Relaxed structures: GdCuSb2

Biaxial strain was applied to GdCuSb2 in the (100) plane. Positive strain is tensile. Indices refer to the conventional cell of the ordered crystal (P4/nmm). The atoms and the rest of the lattice relaxed, so that the only stress is the imposed one.

GdCuSb2 (P4/nmm), spin-polarized, relaxed in PBE (VASP):
{"group": "P4/nmm", "origin": 2, "cell": {"a": 4.334, "c": 9.947}, "sites": [["Cu", "2b", 0.25, 0.75, 0.5], ["Gd", "2c", 0.25, 0.25, 0.749], ["Sb", "2a", 0.25, 0.75, 0], ["Sb", "2c", 0.25, 0.25, 0.3413]]}

GdCuSb2 (P4/nmm), -0.5% biaxial strain in the (100) plane, spin-polarized, relaxed in PBE (VASP):
{"group": "Pmmn", "origin": 2, "cell": {"a": 4.312, "b": 4.353, "c": 9.898}, "sites": [["Cu", "2a", 0.25, 0.25, 0.5005], ["Gd", "2b", 0.25, 0.75, 0.2512], ["Sb", "2a", 0.25, 0.25, 0.0003], ["Sb", "2b", 0.25, 0.75, 0.659]]}

GdCuSb2 (P4/nmm), -1% biaxial strain in the (100) plane, spin-polarized, relaxed in PBE (VASP):
{"group": "Pmmn", "origin": 2, "cell": {"a": 4.29, "b": 4.372, "c": 9.849}, "sites": [["Cu", "2a", 0.25, 0.25, 0.501], ["Gd", "2b", 0.25, 0.75, 0.2515], ["Sb", "2a", 0.25, 0.25, 0.0006], ["Sb", "2b", 0.25, 0.75, 0.6594]]}

GdCuSb2 (P4/nmm), -1.5% biaxial strain in the (100) plane, spin-polarized, relaxed in PBE (VASP):
{"group": "Pmmn", "origin": 2, "cell": {"a": 4.269, "b": 4.392, "c": 9.799}, "sites": [["Cu", "2a", 0.25, 0.25, 0.5014], ["Gd", "2b", 0.25, 0.75, 0.2518], ["Sb", "2a", 0.25, 0.25, 0.0009], ["Sb", "2b", 0.25, 0.75, 0.6598]]}

GdCuSb2 (P4/nmm), -1.5% biaxial strain in the (100) plane, other dimensions held, spin-polarized, relaxed in PBE (VASP):
{"group": "Pmmn", "origin": 2, "cell": {"a": 4.269, "b": 4.334, "c": 9.799}, "sites": [["Cu", "2a", 0.25, 0.25, 0.5008], ["Gd", "2b", 0.25, 0.75, 0.2513], ["Sb", "2a", 0.25, 0.25, 0.0005], ["Sb", "2b", 0.25, 0.75, 0.6606]]}
